Relaxed structures: LaBi2FeO6

Hydrostatic pressure was applied to LaBi2FeO6. The atoms and the lattice relaxed at each pressure.

LaBi2FeO6 (R3), spin-polarized, relaxed in r2SCAN (VASP):
{"group": "R3", "cell": {"a": 5.955, "c": 14.61}, "sites": [["Bi", "3a", 0, 0, 0.0069], ["Bi", "3a", 0, 0, 0.5077], ["Fe", "3a", 0, 0, 0.2212], ["La", "3a", 0, 0, 0.734], ["O", "9b", 0.0784, 0.3378, 0.2779], ["O", "9b", 0.0813, 0.6792, 0.7835]]}

LaBi2FeO6 (R3), at 5 GPa, spin-polarized, relaxed in r2SCAN (VASP):
{"group": "R3", "cell": {"a": 5.908, "c": 14.045}, "sites": [["Bi", "3a", 0, 0, 0.0004], ["Bi", "3a", 0, 0, 0.503], ["Fe", "3a", 0, 0, 0.2222], ["La", "3a", 0, 0, 0.7381], ["O", "9b", 0.0737, 0.3375, 0.2803], ["O", "9b", 0.0796, 0.6731, 0.7831]]}

LaBi2FeO6 (R3), at 5 GPa, spin-polarized, relaxed in PBEsol (VASP):
{"group": "R3", "cell": {"a": 5.875, "c": 13.973}, "sites": [["Bi", "3a", 0, 0, 0.5013], ["Bi", "3a", 0, 0, 0.9989], ["Fe", "3a", 0, 0, 0.2231], ["La", "3a", 0, 0, 0.7369], ["O", "9b", 0.0705, 0.3366, 0.281], ["O", "9b", 0.077, 0.6716, 0.7835]]}

LaBi2FeO6 (R3), at 10 GPa, spin-polarized, relaxed in r2SCAN (VASP):
{"group": "R3", "cell": {"a": 5.873, "c": 13.632}, "sites": [["Bi", "3a", 0, 0, 0.4994], ["Bi", "3a", 0, 0, 0.9965], ["Fe", "3a", 0, 0, 0.2233], ["La", "3a", 0, 0, 0.7412], ["O", "9b", 0.0728, 0.3377, 0.2819], ["O", "9b", 0.0795, 0.6701, 0.7826]]}

LaBi2FeO6 (R3), at 10 GPa, spin-polarized, relaxed in PBEsol (VASP):
{"group": "R3", "cell": {"a": 5.846, "c": 13.518}, "sites": [["Bi", "3a", 0, 0, 0.4975], ["Bi", "3a", 0, 0, 0.995], ["Fe", "3a", 0, 0, 0.2245], ["La", "3a", 0, 0, 0.7404], ["O", "9b", 0.0707, 0.3373, 0.2826], ["O", "9b", 0.078, 0.6693, 0.7829]]}

LaBi2FeO6 (R3), at 15 GPa, spin-polarized, relaxed in r2SCAN (VASP):
{"group": "R3", "cell": {"a": 5.84, "c": 13.332}, "sites": [["Bi", "3a", 0, 0, 0.4966], ["Bi", "3a", 0, 0, 0.994], ["Fe", "3a", 0, 0, 0.2243], ["La", "3a", 0, 0, 0.7431], ["O", "9b", 0.0723, 0.3379, 0.283], ["O", "9b", 0.0797, 0.6684, 0.7823]]}

LaBi2FeO6 (R3), at 15 GPa, spin-polarized, relaxed in PBEsol (VASP):
{"group": "R3", "cell": {"a": 5.816, "c": 13.201}, "sites": [["Bi", "3a", 0, 0, 0.4944], ["Bi", "3a", 0, 0, 0.9925], ["Fe", "3a", 0, 0, 0.2256], ["La", "3a", 0, 0, 0.7425], ["O", "9b", 0.0708, 0.3378, 0.2837], ["O", "9b", 0.0788, 0.6682, 0.7827]]}

LaBi2FeO6 (R3), at 20 GPa, spin-polarized, relaxed in r2SCAN (VASP):
{"group": "R3", "cell": {"a": 5.808, "c": 13.101}, "sites": [["Bi", "3a", 0, 0, 0.4943], ["Bi", "3a", 0, 0, 0.9922], ["Fe", "3a", 0, 0, 0.2251], ["La", "3a", 0, 0, 0.7444], ["O", "9b", 0.0721, 0.3381, 0.2839], ["O", "9b", 0.0799, 0.6675, 0.7821]]}
